Relaxed structures: Fe4Ir

Films of Fe4Ir with (110) faces were cut to different thicknesses. Each has the bulk's composition, and bare surfaces. Indices refer to the conventional cell of the ordered crystal (I4/m). On the cubic axes of the simpler crystal in which Fe and Ir aren't told apart, (110) is of the type {310}. The in-plane lattice was held at the bulk's, and all atoms relaxed.

The (110) surface of Fe4Ir (I4/m), 4.6 Å film, spin-polarized, relaxed in PBEsol:
5
Lattice="4.7742 -0.0001 0 -0.8416 2.707 0 0 0 16.7739" pbc="T T F"
Fe 2.989 2.414 6.567
Fe 1.818 0.565 7.446
Ir -0.421 1.354 8.387
Fe 2.115 2.142 9.328
Fe 0.943 0.293 10.207

The (110) surface of Fe4Ir (I4/m), 9.1 Å film, spin-polarized, relaxed in PBEsol:
10
Lattice="4.7742 -0.0001 0 -0.8416 2.707 0 0 0 21.3329" pbc="T T F"
Fe 3.015 2.422 6.57
Fe 1.813 0.564 7.444
Ir -0.406 1.358 8.376
Fe 2.137 2.149 9.314
Fe 0.892 0.277 10.278
Fe 3.461 1.076 11.055
Fe 1.375 1.912 12.019
Ir 3.918 2.702 12.957
Fe 2.541 0.79 13.889
Fe 0.497 1.639 14.763

The (110) surface of Fe4Ir (I4/m), 13.7 Å film, spin-polarized, relaxed in PBEsol:
15
Lattice="4.7742 -0.0001 0 -0.8416 2.707 0 0 0 25.892" pbc="T T F"
Fe 3.022 2.424 6.572
Fe 1.819 0.565 7.444
Ir -0.404 1.359 8.38
Fe 2.139 2.149 9.313
Fe 0.893 0.278 10.282
Fe 3.463 1.077 11.06
Fe 1.381 1.914 12.013
Ir 0 0 12.946
Fe 2.552 0.793 13.879
Fe 0.469 1.63 14.832
Fe 3.039 2.429 15.61
Fe 1.794 0.558 16.579
Ir 4.336 1.348 17.512
Fe 2.114 2.142 18.448
Fe 0.911 0.283 19.32
